Relaxed structures: ReMoO6

Biaxial strain was applied to ReMoO6 in the (001) plane. Positive strain is tensile. The atoms and the rest of the lattice relaxed, so that the only stress is the imposed one.

ReMoO6 (P4/mmm), +0.8% biaxial strain in the (001) plane, relaxed in PBEsol (VASP):
{"group": "P4/mmm", "cell": {"a": 3.806, "c": 7.552}, "sites": [["Mo", "1b", 0, 0, 0.5], ["O", "2e", 0, 0.5, 0.5], ["O", "2f", 0, 0.5, 0], ["O", "2g", 0, 0, 0.2466], ["Re", "1a", 0, 0, 0]]}

ReMoO6 (P4/mmm), +1.6% biaxial strain in the (001) plane, relaxed in PBEsol (VASP):
{"group": "P4/mmm", "cell": {"a": 3.836, "c": 7.543}, "sites": [["Mo", "1b", 0, 0, 0.5], ["O", "2e", 0, 0.5, 0.5], ["O", "2f", 0, 0.5, 0], ["O", "2g", 0, 0, 0.2466], ["Re", "1a", 0, 0, 0]]}

ReMoO6 (P4/mmm), +2.4% biaxial strain in the (001) plane, relaxed in PBEsol (VASP):
{"group": "P4/mmm", "cell": {"a": 3.866, "c": 7.534}, "sites": [["Mo", "1b", 0, 0, 0.5], ["O", "2e", 0, 0.5, 0.5], ["O", "2f", 0, 0.5, 0], ["O", "2g", 0, 0, 0.2466], ["Re", "1a", 0, 0, 0]]}

ReMoO6 (P4/mmm), +2.4% biaxial strain in the (001) plane, other dimensions held, relaxed in PBEsol (VASP):
{"group": "P4/mmm", "cell": {"a": 3.866, "c": 7.562}, "sites": [["Mo", "1b", 0, 0, 0.5], ["O", "2e", 0, 0.5, 0.5], ["O", "2f", 0, 0.5, 0], ["O", "2g", 0, 0, 0.2464], ["Re", "1a", 0, 0, 0]]}
